Monoclinic Fe4RuCo4Ni from first principles

This crystal was derived from Fe5Co4Ni (P4/m; itself made from CoFe by substitution) by replacing 20% of the Fe by Ru in an ordered pattern.

How was it computed?
The geometry is from PBEsol (VASP, 450 eV cutoff) under symmetry constraints. Single-point runs followed with TM (VASP). Values from the machine-learned potential MACE-MPA-0 follow a separate relaxation.

Computing times, on virtual CPUs of a shared AMD EPYC server
Method | k-points | One run
PBEsol (VASP) | 5×5×11 | 3.2 min on 4 CPUs
TM (VASP) | 5×5×11 | 3.5 min on 16 CPUs
MACE-MPA-0 | n/a | under 1 s on 1 CPU
One run is the wall time to compute the 10-atom cell from scratch, at fixed geometry with those k-points, plus any analysis of its bands, orbitals and charges, which differs between methods.

In a related crystal, the spin moment per atom still moved on a denser k-mesh. TM is Tao and Mo's meta-GGA, which comes from an expansion of the density matrix. The density of states is a broadened average over interpolated bands, and can be 20% or more from the value at the Fermi level itself. The spins were started parallel, and another order may lie lower.

Where are the atoms?
The crystal is monoclinic (Pm). Its primitive cell in POSCAR format:
Fe4RuCo4Ni
1.0
6.7018 0 0.3463
-0.3457 0 -6.2194
0 2.6879 0
Ru Fe Co Ni
1 4 4 1
Direct
0.899 0.3087 0
0.102 0.6744 0
0.3002 0.0828 0
0.5018 0.5095 0
0.6978 0.9278 0
0.7876 0.6234 0.5
0.2195 0.3794 0.5
0.4036 0.7967 0.5
0.5808 0.2145 0.5
0.0078 0.9827 0.5

What does the calculation predict?
Property | PBEsol | MACE-MPA-0 | TM
Formation energy (eV/atom) | 0.061 | 0.054 | n/a
Spin moment per atom (μB) | 1.84 | n/a | 1.92
Volume per atom (Å³) | 11.17 | 11.84 | n/a
Bulk modulus (GPa) | n/a | 189 | n/a
Density of states within 0.4 eV of E_F (states/eV per atom) | 0.99 | n/a | 0.78

It has no band gap in PBEsol, and the states at the Fermi level are mainly Fe d and Co d.

What is known of its stability?
At 0 K, MACE-MPA-0 finds no imaginary vibration in a supercell of 40 atoms. In PBEsol it is unstable against its elements.